Relaxed structures: CdSnO3

In CdSnO3, one O atom in 24 was replaced by H, As or Br. All runs used one cell of 40 atoms, in which the atoms and the lattice relaxed.

H substituting for O in CdSnO3 (R-3), 1 in 24, relaxed in r2SCAN:
40
Lattice="5.5055 3.2013 -5.0078 5.4722 -3.1453 5.0067 -0.0319 -6.3792 -5.0278" pbc="T T T"
Cd 5.449 -3.21 -8.046
O 6.443 -4.444 -6.187
O 3.851 -3.333 -6.181
O 6.123 -1.622 -6.056
Sn 5.538 0.161 -5.32
Sn 2.727 -4.776 -5.212
Sn 8.234 -4.739 -5.201
Sn 5.46 -3.189 -4.825
O 2.017 -6.265 -3.871
O 7.522 -6.243 -3.887
O 4.364 -4.652 -3.892
O 9.86 -4.586 -3.858
O 7.259 -3.399 -3.858
O 7.072 0.178 -3.886
O 4.538 1.255 -3.853
O 1.806 -3.421 -3.85
H 4.653 -1.812 -3.8
Cd 5.474 -6.348 -2.992
Cd 2.755 -1.577 -2.98
Cd 8.23 -1.557 -3.027
Cd 2.695 -4.782 -2.019
Cd 8.205 -4.74 -2.03
Cd 5.531 0.111 -1.949
O 6.405 -7.666 -1.157
O 3.827 -6.493 -1.151
O 6.156 -4.849 -1.166
O 3.652 -2.921 -1.161
O 9.164 -2.903 -1.162
O 6.566 -1.705 -1.191
O 1.145 -1.635 -1.193
O 3.463 -0.083 -1.152
O 8.919 -0.06 -1.15
Sn 5.473 -3.169 -0.218
Sn 5.466 -6.331 0.187
Sn 2.762 -1.559 0.203
Sn 8.2 -1.552 0.167
O 4.779 -4.645 1.139
O 7.126 -3.02 1.111
O 4.558 -1.814 1.141
Cd 5.452 -3.072 2.956

H substituting for O in CdSnO3 (R-3), 1 in 24, relaxed in PBEsol:
40
Lattice="5.5087 3.2023 -4.982 5.4764 -3.1457 4.9824 -0.033 -6.3884 -5.0076" pbc="T T T"
Cd 5.453 -3.218 -8.019
O 6.437 -4.451 -6.169
O 3.855 -3.335 -6.168
O 6.133 -1.63 -6.041
Sn 5.543 0.157 -5.298
Sn 2.728 -4.783 -5.196
Sn 8.237 -4.747 -5.184
Sn 5.46 -3.191 -4.797
O 7.522 -6.248 -3.86
O 4.362 -4.661 -3.861
O 7.074 0.169 -3.852
O 2.013 -6.27 -3.844
O 9.862 -4.6 -3.83
O 1.813 -3.427 -3.822
O 7.268 -3.403 -3.83
H 4.635 -1.796 -3.779
O 4.549 1.258 -3.823
Cd 5.477 -6.356 -2.99
Cd 2.766 -1.584 -2.976
Cd 8.234 -1.562 -3.022
Cd 2.697 -4.785 -2.003
Cd 8.212 -4.744 -2.013
Cd 5.534 0.11 -1.929
O 6.401 -7.676 -1.165
O 3.831 -6.493 -1.16
O 6.165 -4.86 -1.172
O 3.649 -2.925 -1.167
O 9.166 -2.907 -1.167
O 6.572 -1.701 -1.199
O 1.15 -1.634 -1.199
O 3.47 -0.089 -1.157
O 8.926 -0.063 -1.158
Sn 5.479 -3.173 -0.222
Sn 5.469 -6.338 0.191
Sn 2.764 -1.562 0.21
Sn 8.206 -1.552 0.171
O 4.778 -4.645 1.145
O 7.132 -3.03 1.117
O 4.57 -1.815 1.147
Cd 5.457 -3.077 2.952

As substituting for O in CdSnO3 (R-3), 1 in 24, relaxed in r2SCAN:
40
Lattice="5.3523 3.0592 -4.8073 5.7031 -3.1266 5.1485 -0.1211 -6.6565 -5.2718" pbc="T T T"
Cd 5.212 -3.568 -8.055
O 3.781 -3.589 -6.193
O 6.391 -4.807 -6.136
O 6.074 -1.87 -5.91
Sn 2.588 -5.047 -5.324
Sn 8.191 -5.109 -5.139
Sn 5.433 -0.084 -5.119
Sn 5.426 -3.563 -4.772
O 1.86 -6.618 -4.108
O 1.524 -3.837 -3.968
O 7.487 -6.645 -3.913
O 4.22 -5.081 -3.943
O 9.803 -4.953 -3.779
O 7.299 -3.76 -3.832
O 7.086 0.003 -3.798
O 4.471 1.286 -3.832
Cd 2.1 -1.811 -3.402
Cd 5.425 -6.786 -3.171
As 4.515 -2.008 -2.954
Cd 8.111 -1.819 -2.907
Cd 2.721 -4.976 -2.134
Cd 8.375 -4.918 -1.921
Cd 5.622 0.065 -1.738
O 3.945 -6.685 -1.304
O 3.939 -3.02 -1.325
O 1.184 -1.747 -1.282
O 6.52 -7.854 -1.228
O 6.411 -4.938 -0.956
O 6.792 -1.833 -1.001
O 3.479 0.012 -1.029
O 9.291 -3.108 -0.86
O 9.004 -0.093 -0.909
Sn 5.594 -3.271 -0.067
Sn 5.524 -6.526 0.081
Sn 2.792 -1.532 0.122
Sn 8.358 -1.64 0.376
O 4.831 -4.85 1.116
O 4.544 -1.894 1.091
O 7.069 -2.954 1.374
Cd 5.696 -3.051 3.237

As substituting for O in CdSnO3 (R-3), 1 in 24, relaxed in PBEsol:
40
Lattice="5.3312 3.0584 -4.7615 5.7345 -3.1224 5.1615 -0.1515 -6.6737 -5.268" pbc="T T T"
Cd 5.15 -3.61 -8.027
O 3.766 -3.586 -6.17
O 6.366 -4.822 -6.093
O 6.064 -1.872 -5.86
Sn 2.563 -5.05 -5.304
Sn 8.17 -5.131 -5.09
Sn 5.417 -0.079 -5.091
Sn 5.406 -3.568 -4.726
O 1.824 -6.623 -4.085
O 7.452 -6.669 -3.867
O 4.185 -5.091 -3.9
O 1.5 -3.831 -3.945
O 7.285 -3.772 -3.78
O 4.443 1.267 -3.791
O 9.784 -4.981 -3.714
O 7.048 0.003 -3.733
Cd 2.113 -1.818 -3.428
Cd 5.39 -6.809 -3.162
As 4.507 -2.001 -2.894
Cd 8.075 -1.832 -2.895
Cd 2.711 -4.992 -2.114
Cd 8.382 -4.913 -1.868
Cd 5.638 0.066 -1.684
O 3.949 -6.695 -1.302
O 3.933 -3.027 -1.31
O 1.197 -1.737 -1.292
O 6.526 -7.859 -1.204
O 6.794 -1.835 -0.977
O 3.491 0.02 -1.019
O 6.422 -4.941 -0.923
O 9.022 -0.098 -0.871
O 9.296 -3.13 -0.806
Sn 5.589 -3.28 -0.033
Sn 5.524 -6.534 0.104
Sn 2.79 -1.522 0.137
Sn 8.361 -1.646 0.411
O 4.803 -4.861 1.129
O 4.543 -1.887 1.109
O 7.062 -2.968 1.418
Cd 5.746 -3.038 3.291

Br substituting for O in CdSnO3 (R-3), 1 in 24, relaxed in r2SCAN:
40
Lattice="5.5931 3.1275 -5.1449 5.4382 -3.1047 4.9894 0.0571 -6.5355 -5.2589" pbc="T T T"
Cd 5.656 -3.423 -8.536
O 6.696 -4.617 -6.664
O 3.975 -3.516 -6.517
O 6.25 -1.711 -6.313
Sn 2.859 -4.95 -5.464
Sn 8.437 -4.931 -5.545
Sn 5.609 0.028 -5.426
Sn 5.691 -3.46 -5.331
O 7.656 -6.408 -4.27
O 4.595 -4.853 -4.296
O 10.036 -4.738 -4.223
O 7.451 -3.561 -4.247
O 2.158 -6.427 -4.116
O 1.874 -3.664 -4.056
O 7.197 0.093 -4.049
O 4.629 1.26 -4.031
Br 4.666 -1.826 -3.607
Cd 5.629 -6.498 -3.29
Cd 8.363 -1.673 -3.273
Cd 2.137 -1.741 -3.032
Cd 8.306 -4.824 -2.305
Cd 2.73 -4.88 -2.178
Cd 5.544 0.114 -1.924
O 6.497 -7.73 -1.435
O 3.917 -6.594 -1.406
O 9.207 -2.954 -1.352
O 6.258 -4.862 -1.312
O 6.615 -1.744 -1.284
O 8.975 -0.084 -1.299
O 3.456 -0.105 -1.171
O 3.603 -3.071 -1.1
O 1.057 -1.601 -1.137
Sn 5.499 -3.209 -0.304
Sn 5.532 -6.41 -0.08
Sn 8.246 -1.585 0.011
Sn 2.782 -1.586 0.169
O 4.915 -4.771 1.039
O 7.103 -2.954 1.032
O 4.59 -1.835 1.087
Cd 5.373 -2.953 2.949

Br substituting for O in CdSnO3 (R-3), 1 in 24, relaxed in PBEsol:
40
Lattice="5.5898 3.1235 -5.1017 5.4537 -3.1027 4.9667 0.049 -6.5453 -5.2346" pbc="T T T"
Cd 5.643 -3.437 -8.491
O 6.684 -4.633 -6.627
O 3.97 -3.516 -6.486
O 6.256 -1.725 -6.283
Sn 8.435 -4.944 -5.507
Sn 2.852 -4.956 -5.436
Sn 5.61 0.017 -5.39
Sn 5.686 -3.466 -5.286
O 7.651 -6.42 -4.228
O 4.575 -4.849 -4.235
O 10.029 -4.754 -4.167
O 7.455 -3.569 -4.199
O 2.145 -6.434 -4.084
O 1.863 -3.674 -4.019
O 7.197 0.081 -3.999
O 4.633 1.254 -3.985
Br 4.673 -1.82 -3.56
Cd 5.625 -6.504 -3.277
Cd 8.361 -1.682 -3.248
Cd 2.148 -1.75 -3.034
Cd 8.313 -4.829 -2.274
Cd 2.732 -4.882 -2.157
Cd 5.557 0.107 -1.89
O 6.495 -7.739 -1.433
O 3.919 -6.594 -1.412
O 6.272 -4.872 -1.308
O 9.215 -2.965 -1.338
O 6.635 -1.748 -1.288
O 8.989 -0.09 -1.29
O 3.47 -0.103 -1.168
O 3.606 -3.073 -1.106
O 1.066 -1.599 -1.145
Sn 5.505 -3.214 -0.305
Sn 5.532 -6.416 -0.071
Sn 8.26 -1.591 0.029
Sn 2.788 -1.586 0.175
O 4.905 -4.77 1.045
O 7.102 -2.96 1.051
O 4.605 -1.829 1.091
Cd 5.391 -2.955 2.943
